Relaxed structures: Mo3Co3Al2

In Mo3Co3Al2, one Al atom in 8 was replaced by Si, Cu or Pb. All runs used one cell of 32 atoms, in which the atoms and the lattice relaxed.

Mo3Co3Al2 (R32), relaxed in r2SCAN+rVV10:
{"group": "R32", "cell": {"a": 6.941, "c": 7.558}, "sites": [["Al", "6c", 0, 0, 0.1996], ["Co", "9d", 0, 0.2967, 0], ["Mo", "9e", 0, 0.7645, 0.5]]}

Si substituting for Al in Mo3Co3Al2 (R32), 1 in 8, relaxed in r2SCAN:
{"group": "R3", "cell": {"a": 13.864, "c": 7.593}, "sites": [["Al", "3a", 0, 0, 0.2055], ["Al", "9b", 0.0012, 0.5013, 0.2014], ["Al", "9b", 0.0022, 0.5022, 0.8006], ["Co", "9b", 0.017, 0.833, 0.3323], ["Co", "9b", 0.0191, 0.3348, 0.3338], ["Co", "9b", 0.1425, 0.1375, 0.9946], ["Co", "9b", 0.1698, 0.6869, 0.3362], ["Mo", "9b", 0.0005, 0.1182, 0.4997], ["Mo", "9b", 0.0011, 0.6167, 0.5002], ["Mo", "9b", 0.0453, 0.2102, 0.8339], ["Mo", "9b", 0.1648, 0.4477, 0.8362], ["Si", "3a", 0, 0, 0.7873]]}

Si substituting for Al in Mo3Co3Al2 (R32), 1 in 8, relaxed in PBEsol:
{"group": "R3", "cell": {"a": 13.829, "c": 7.552}, "sites": [["Al", "3a", 0, 0, 0.202], ["Al", "9b", 0.0019, 0.5014, 0.2014], ["Al", "9b", 0.002, 0.5019, 0.8008], ["Co", "9b", 0.0163, 0.8331, 0.3321], ["Co", "9b", 0.0185, 0.3354, 0.3337], ["Co", "9b", 0.1459, 0.1403, 0.9945], ["Co", "9b", 0.169, 0.6858, 0.3357], ["Mo", "9b", 0.0003, 0.1178, 0.4995], ["Mo", "9b", 0.0011, 0.617, 0.5004], ["Mo", "9b", 0.0447, 0.2093, 0.8351], ["Mo", "9b", 0.1645, 0.4474, 0.8366], ["Si", "3a", 0, 0, 0.7889]]}

Cu substituting for Al in Mo3Co3Al2 (R32), 1 in 8, relaxed in r2SCAN:
{"group": "R3", "cell": {"a": 13.878, "c": 7.569}, "sites": [["Al", "3a", 0, 0, 0.1973], ["Al", "9b", 0.0013, 0.5001, 0.2006], ["Al", "9b", 0.1665, 0.3334, 0.1313], ["Co", "9b", 0.0179, 0.3348, 0.3332], ["Co", "9b", 0.0195, 0.8347, 0.3329], ["Co", "9b", 0.1503, 0.149, 0.9997], ["Co", "9b", 0.1656, 0.685, 0.3335], ["Cu", "3a", 0, 0, 0.796], ["Mo", "9b", 0.0466, 0.2101, 0.8337], ["Mo", "9b", 0.0484, 0.7147, 0.8338], ["Mo", "9b", 0.1174, 0.0006, 0.5028], ["Mo", "9b", 0.1661, 0.4505, 0.8341]]}

Cu substituting for Al in Mo3Co3Al2 (R32), 1 in 8, relaxed in PBEsol:
{"group": "R3", "cell": {"a": 13.838, "c": 7.531}, "sites": [["Al", "3a", 0, 0, 0.1951], ["Al", "9b", 0.0001, 0.4999, 0.7983], ["Al", "9b", 0.0018, 0.5004, 0.2009], ["Co", "9b", 0.0171, 0.3351, 0.3334], ["Co", "9b", 0.0185, 0.8348, 0.3326], ["Co", "9b", 0.1515, 0.1494, 0.9988], ["Co", "9b", 0.166, 0.6845, 0.3338], ["Cu", "3a", 0, 0, 0.7958], ["Mo", "9b", 0.0455, 0.209, 0.8342], ["Mo", "9b", 0.0481, 0.7146, 0.834], ["Mo", "9b", 0.1174, 0.0006, 0.5025], ["Mo", "9b", 0.1659, 0.4502, 0.8346]]}

Pb substituting for Al in Mo3Co3Al2 (R32), 1 in 8, relaxed in r2SCAN:
{"group": "R3", "cell": {"a": 14.007, "c": 7.633}, "sites": [["Al", "3a", 0, 0, 0.2181], ["Al", "9b", 0.1665, 0.3362, 0.1323], ["Al", "9b", 0.1692, 0.34, 0.5278], ["Co", "9b", 0.0023, 0.3523, 0.9976], ["Co", "9b", 0.0085, 0.8492, 0.0115], ["Co", "9b", 0.0202, 0.8345, 0.3355], ["Co", "9b", 0.1542, 0.6792, 0.3217], ["Mo", "9b", 0.0489, 0.7122, 0.8333], ["Mo", "9b", 0.0602, 0.2306, 0.8294], ["Mo", "9b", 0.1212, 0.0002, 0.5032], ["Mo", "9b", 0.1698, 0.458, 0.83], ["Pb", "3a", 0, 0, 0.8152]]}

Pb substituting for Al in Mo3Co3Al2 (R32), 1 in 8, relaxed in PBEsol:
{"group": "R3", "cell": {"a": 13.962, "c": 7.594}, "sites": [["Al", "3a", 0, 0, 0.2172], ["Al", "9b", 0.1665, 0.336, 0.1326], ["Al", "9b", 0.1693, 0.3399, 0.5283], ["Co", "9b", 0.0026, 0.3517, 0.9984], ["Co", "9b", 0.0082, 0.8488, 0.0105], ["Co", "9b", 0.019, 0.835, 0.3349], ["Co", "9b", 0.1547, 0.6787, 0.3219], ["Mo", "9b", 0.0489, 0.7122, 0.8336], ["Mo", "9b", 0.0594, 0.2297, 0.8297], ["Mo", "9b", 0.1214, 0.0001, 0.503], ["Mo", "9b", 0.1696, 0.4578, 0.8302], ["Pb", "3a", 0, 0, 0.8142]]}

Pb substituting for Al in Mo3Co3Al2 (R32), 1 in 8, relaxed in r2SCAN+rVV10:
{"group": "R3", "cell": {"a": 13.974, "c": 7.61}, "sites": [["Al", "3a", 0, 0, 0.2176], ["Al", "9b", 0.1665, 0.3361, 0.1325], ["Al", "9b", 0.1692, 0.3398, 0.5277], ["Co", "9b", 0.0024, 0.3524, 0.9978], ["Co", "9b", 0.0084, 0.8494, 0.0111], ["Co", "9b", 0.0203, 0.8345, 0.3354], ["Co", "9b", 0.1546, 0.6794, 0.3221], ["Mo", "9b", 0.0488, 0.7121, 0.8334], ["Mo", "9b", 0.0597, 0.2302, 0.8294], ["Mo", "9b", 0.1213, 0.0002, 0.5031], ["Mo", "9b", 0.1699, 0.4581, 0.8299], ["Pb", "3a", 0, 0, 0.8151]]}
